Relaxed structures: Pt2GeSn

The Ge and Sn atoms of Pt2GeSn were arranged in different patterns on the sites that they share. All patterns used one cell of 16 atoms with 8 of these sites, and the atoms and the lattice relaxed.

Pt2GeSn (Pmmn), relaxed in PBEsol:
{"group": "Pmmn", "origin": 2, "cell": {"a": 3.968, "b": 5.397, "c": 6.882}, "sites": [["Ge", "2a", 0.25, 0.25, 0.0851], ["Pt", "4e", 0.25, 0.5025, 0.7722], ["Sn", "2b", 0.25, 0.75, 0.4186]]}

Pt2GeSn (Pmma), relaxed in r2SCAN:
{"group": "Pmma", "cell": {"a": 5.423, "b": 3.987, "c": 6.975}, "sites": [["Ge", "2f", 0.25, 0.5, 0.1671], ["Pt", "2a", 0, 0, 0], ["Pt", "2d", 0, 0.5, 0.5], ["Sn", "2e", 0.25, 0, 0.6695]]}

Pt2GeSn (Pmma), relaxed in PBEsol:
{"group": "Pmma", "cell": {"a": 5.392, "b": 3.974, "c": 6.953}, "sites": [["Ge", "2f", 0.25, 0.5, 0.167], ["Pt", "2a", 0, 0, 0], ["Pt", "2d", 0, 0.5, 0.5], ["Sn", "2e", 0.25, 0, 0.6695]]}

Pt2GeSn (Amm2), relaxed in r2SCAN:
{"group": "Amm2", "cell": {"a": 5.437, "b": 3.984, "c": 6.944}, "sites": [["Ge", "2a", 0, 0, 0.8335], ["Pt", "4c", 0.2428, 0, 0.502], ["Sn", "2b", 0.5, 0, 0.17]]}

Pt2GeSn (Amm2), relaxed in PBEsol:
{"group": "Amm2", "cell": {"a": 5.41, "b": 3.971, "c": 6.917}, "sites": [["Ge", "2a", 0, 0, 0.8338], ["Pt", "4c", 0.2427, 0, 0.502], ["Sn", "2b", 0.5, 0, 0.1698]]}
